Relaxed structures: CsCl

Biaxial strain was applied to CsCl in the (111) plane. Positive strain is tensile. The atoms and the rest of the lattice relaxed, so that the only stress is the imposed one.

CsCl (Pm-3m), -1.5% biaxial strain in the (111) plane, relaxed in PBEsol (VASP):
{"group": "R-3m", "cell": {"a": 5.671, "c": 7.151}, "sites": [["Cl", "3b", 0, 0, 0.5], ["Cs", "3a", 0, 0, 0]]}

CsCl (Pm-3m), -0.75% biaxial strain in the (111) plane, relaxed in PBEsol (VASP):
{"group": "R-3m", "cell": {"a": 5.714, "c": 7.098}, "sites": [["Cl", "3b", 0, 0, 0.5], ["Cs", "3a", 0, 0, 0]]}

CsCl (Pm-3m), +0.75% biaxial strain in the (111) plane, relaxed in PBEsol (VASP):
{"group": "R-3m", "cell": {"a": 5.801, "c": 7.011}, "sites": [["Cl", "3b", 0, 0, 0.5], ["Cs", "3a", 0, 0, 0]]}

CsCl (Pm-3m), +1.5% biaxial strain in the (111) plane, relaxed in PBEsol (VASP):
{"group": "R-3m", "cell": {"a": 5.844, "c": 6.975}, "sites": [["Cl", "3b", 0, 0, 0.5], ["Cs", "3a", 0, 0, 0]]}

CsCl (Pm-3m), +1.5% biaxial strain in the (111) plane, other dimensions held, relaxed in PBEsol (VASP):
{"group": "R-3m", "cell": {"a": 5.844, "c": 7.052}, "sites": [["Cl", "3b", 0, 0, 0.5], ["Cs", "3a", 0, 0, 0]]}
